Monoclinic Rb2Na2Au2SbP from first principles

This crystal was built from RbNaCuP (P21/m) by replacing 50% of the P by Sb in an ordered pattern, then replacing Cu by Au.

Structure relaxed by PBEsol in the program GPAW. Also run on that structure: the hybrid HSE06 (VASP). Relaxed separately: the machine-learned potential PET-MAD-S 1.6+D3(BJ) and r2SCAN (VASP).

Computing times, on virtual CPUs of a shared Intel Xeon server
Method | k-points | One run
PBEsol (GPAW) | 5×5×4 | 3.8 min on 2 CPUs
r2SCAN (VASP) | 5×5×4 | not given
MVS (VASP) | 5×5×4 | not given
B1WC (VASP) | 3×3×2 | not given
HSE06 (VASP) | 3×3×2 | not given
PET-MAD-S 1.6+D3(BJ) | n/a | under 1 s on 1 CPU
One run is the wall time to compute the 8-atom cell from scratch, at fixed geometry with those k-points, plus any analysis of its bands, orbitals and charges, which differs between methods.

Spin-orbit coupling is left out of the properties listed below, though the crystal holds Sb. The formation energy's elemental references include orthorhombic P. Optical values are for the mean permittivity over polarisations, from direct transitions, broadened by 0.1 eV or more, and lack excitons, local fields and phonons. They have a k-mesh of their own (8×8×6), which can leave them a few per cent off. For HSE06 they come from the transitions of PBEsol, all moved by the difference between the direct gaps, which can jump by a few tenths of an eV where that gap changes its k-point or its bands. The onset of absorption is not the band gap. In tests on known crystals, it was typically 23% too low in PBEsol and 8% too low in r2SCAN, but 9% too high with the hybrid HSE06. In tests on known crystals, the index and extinction at 193 nm were typically 0.1 off, and at times 0.6. A method whose gap is too narrow can find absorption in a crystal that is really transparent at that wavelength.

The crystal is monoclinic (Pm). Its primitive cell in POSCAR format:
Rb2Na2Au2SbP
1.0
-1.7563 0 -5.5668
0 5.9351 0
6.8163 0 -0.0728
Na Sb P Au Rb
2 1 1 2 2
Direct
0.8121 0.75 0.5292
0.1918 0.25 0.5174
0.2162 0.75 0.2936
0.7765 0.25 0.7008
0.9901 0.4979 0.9679
0.9901 0.0021 0.9679
0.4505 0.75 0.8375
0.5727 0.25 0.1857

Property | PBEsol | HSE06 | PET-MAD-S 1.6+D3(BJ) | r2SCAN
Band gap (eV) | 0.43 | 0.95 | n/a | 0.57
Formation energy (eV/atom) | −0.423 | n/a | −0.547 | −0.550
Volume per atom (Å³) | 28.25 | n/a | 27.98 | 28.96
Onset of strong absorption (10 per μm), in eV | 1.41 | 1.84 | n/a | 1.70
Reflectance at 589 nm (%) | 39.7 | 34.3 | n/a | 33.3
Refractive index at 589 nm | 3.77 | 3.64 | n/a | 3.49
Extinction coefficient at 193 nm | 1.32 | 1.55 | n/a | 1.31
Bulk modulus (GPa) | n/a | n/a | 27 | n/a

In PBEsol the gap is indirect; the valence edge is mainly Sb p, Au d and P p.

At 0 K, PET-MAD-S 1.6+D3(BJ) finds no imaginary vibration in a supercell of 64 atoms.